Tl6AlGaPtO8 (F-43m)

This crystal was modelled from In6Ga2PtO8 (Fm-3m) by replacing 50% of the Ga by Al in an ordered pattern, then replacing In by Tl.

The geometry is from r2SCAN (our DFT code, 500 eV cutoff) under symmetry constraints. Single-point runs followed with the hybrid HSE06 (our DFT code). Values from PBEsol (our DFT code) follow a separate relaxation.

Computing times, on virtual CPUs of a shared AMD EPYC server
Method | k-points | One run
r2SCAN (our DFT code) | 6×6×6 | 1.8 min on 1 CPU
r2SCAN (VASP) | 6×6×6 | not given
PBEsol (our DFT code) | 6×6×6 | 62 s on 1 CPU
LAK (VASP) | 6×6×6 | not given
B3PW91 (VASP) | 3×3×3 | not given
HSE06 (our DFT code) | 6×6×6 | 1.8 min on 12 CPUs
One run is the wall time to compute the 17-atom cell from scratch, at fixed geometry with those k-points, plus any analysis of its bands, orbitals and charges, which differs between methods.

Spin-orbit coupling is left out of the properties listed below, though the crystal holds Pt and Tl.

data_Tl6AlGaPtO8
_symmetry_space_group_name_H-M 'F-43m'
_symmetry_Int_Tables_number 216
_cell_length_a 10.294
_cell_length_b 10.294
_cell_length_c 10.294
_cell_angle_alpha 90
_cell_angle_beta 90
_cell_angle_gamma 90
loop_
_atom_site_label
_atom_site_fract_x
_atom_site_fract_y
_atom_site_fract_z
O1 0.1485 0.1485 0.6485
O2 0.1443 0.1443 0.3557
Al1 0.25 0.25 0.75
Ga1 0.25 0.25 0.25
Tl1 0 0 0.2515
Pt1 0 0 0

Al has 4 O at 1.81 Å; Ga has 4 O at 1.88 Å.

Property | r2SCAN | HSE06 | PBEsol
Band gap (eV) | 0.96 | 1.56 | 0.68
Formation energy (eV/atom) | −1.290 | n/a | −1.183
Volume per atom (Å³) | 16.04 | n/a | 15.94
Harmonic-mean electron mass (m_e) | 0.151 | n/a | 0.126
Harmonic-mean hole mass (m_e) | n/a | 1.41 | n/a

In r2SCAN the gap is indirect; the valence edge is mainly O p and Tl s.

At 0 K, the machine-learned potential MACE-MPA-0 finds a vibration that is very soft or unstable.